Relaxed structures: ScInN2

Biaxial strain was applied to ScInN2 in the (0001) plane. Positive strain is tensile. Indices refer to the conventional cell of the ordered crystal (R-3m). On the cubic axes of the simpler crystal in which Sc and In aren't told apart, (0001) is of the type {111}. The atoms and the rest of the lattice relaxed, so that the only stress is the imposed one.

ScInN2 (R-3m), -2% biaxial strain in the (0001) plane, relaxed in PBEsol (VASP):
{"group": "R-3m", "cell": {"a": 3.187, "c": 15.749}, "sites": [["In", "3b", 0, 0, 0.5], ["N", "6c", 0, 0, 0.2542], ["Sc", "3a", 0, 0, 0]]}

ScInN2 (R-3m), -1% biaxial strain in the (0001) plane, relaxed in PBEsol (VASP):
{"group": "R-3m", "cell": {"a": 3.219, "c": 15.658}, "sites": [["In", "3b", 0, 0, 0.5], ["N", "6c", 0, 0, 0.2543], ["Sc", "3a", 0, 0, 0]]}

ScInN2 (R-3m), +1% biaxial strain in the (0001) plane, relaxed in PBEsol (VASP):
{"group": "R-3m", "cell": {"a": 3.284, "c": 15.481}, "sites": [["In", "3b", 0, 0, 0.5], ["N", "6c", 0, 0, 0.2544], ["Sc", "3a", 0, 0, 0]]}

ScInN2 (R-3m), +2% biaxial strain in the (0001) plane, relaxed in PBEsol (VASP):
{"group": "R-3m", "cell": {"a": 3.317, "c": 15.393}, "sites": [["In", "3b", 0, 0, 0.5], ["N", "6c", 0, 0, 0.2544], ["Sc", "3a", 0, 0, 0]]}

ScInN2 (R-3m), +2% biaxial strain in the (0001) plane, other dimensions held, relaxed in PBEsol (VASP):
{"group": "R-3m", "cell": {"a": 3.317, "c": 15.569}, "sites": [["In", "3b", 0, 0, 0.5], ["N", "6c", 0, 0, 0.2544], ["Sc", "3a", 0, 0, 0]]}
